Relaxed structures: Fe3Co2Ni

Biaxial strain was applied to Fe3Co2Ni in the (001) plane. Positive strain is tensile. The atoms and the rest of the lattice relaxed, so that the only stress is the imposed one.

Fe3Co2Ni (P4/mmm), spin-polarized, relaxed in PBE (VASP):
{"group": "P4/mmm", "cell": {"a": 2.866, "c": 8.406}, "sites": [["Co", "2h", 0.5, 0.5, 0.3317], ["Fe", "1b", 0, 0, 0.5], ["Fe", "2g", 0, 0, 0.1677], ["Ni", "1c", 0.5, 0.5, 0]]}

Fe3Co2Ni (P4/mmm), -3% biaxial strain in the (001) plane, spin-polarized, relaxed in PBE (VASP):
{"group": "P4/mmm", "cell": {"a": 2.78, "c": 8.919}, "sites": [["Co", "2h", 0.5, 0.5, 0.3369], ["Fe", "1b", 0, 0, 0.5], ["Fe", "2g", 0, 0, 0.1719], ["Ni", "1c", 0.5, 0.5, 0]]}

Fe3Co2Ni (P4/mmm), -1.5% biaxial strain in the (001) plane, spin-polarized, relaxed in PBE (VASP):
{"group": "P4/mmm", "cell": {"a": 2.823, "c": 8.612}, "sites": [["Co", "2h", 0.5, 0.5, 0.3334], ["Fe", "1b", 0, 0, 0.5], ["Fe", "2g", 0, 0, 0.1692], ["Ni", "1c", 0.5, 0.5, 0]]}

Fe3Co2Ni (P4/mmm), +1.5% biaxial strain in the (001) plane, spin-polarized, relaxed in PBE (VASP):
{"group": "P4/mmm", "cell": {"a": 2.909, "c": 8.21}, "sites": [["Co", "2h", 0.5, 0.5, 0.3307], ["Fe", "1b", 0, 0, 0.5], ["Fe", "2g", 0, 0, 0.1667], ["Ni", "1c", 0.5, 0.5, 0]]}

Fe3Co2Ni (P4/mmm), +3% biaxial strain in the (001) plane, spin-polarized, relaxed in PBE (VASP):
{"group": "P4/mmm", "cell": {"a": 2.952, "c": 8.033}, "sites": [["Co", "2h", 0.5, 0.5, 0.3301], ["Fe", "1b", 0, 0, 0.5], ["Fe", "2g", 0, 0, 0.1659], ["Ni", "1c", 0.5, 0.5, 0]]}

Fe3Co2Ni (P4/mmm), +3% biaxial strain in the (001) plane, other dimensions held, spin-polarized, relaxed in PBE (VASP):
{"group": "P4/mmm", "cell": {"a": 2.952, "c": 8.406}, "sites": [["Co", "2h", 0.5, 0.5, 0.3309], ["Fe", "1b", 0, 0, 0.5], ["Fe", "2g", 0, 0, 0.1672], ["Ni", "1c", 0.5, 0.5, 0]]}
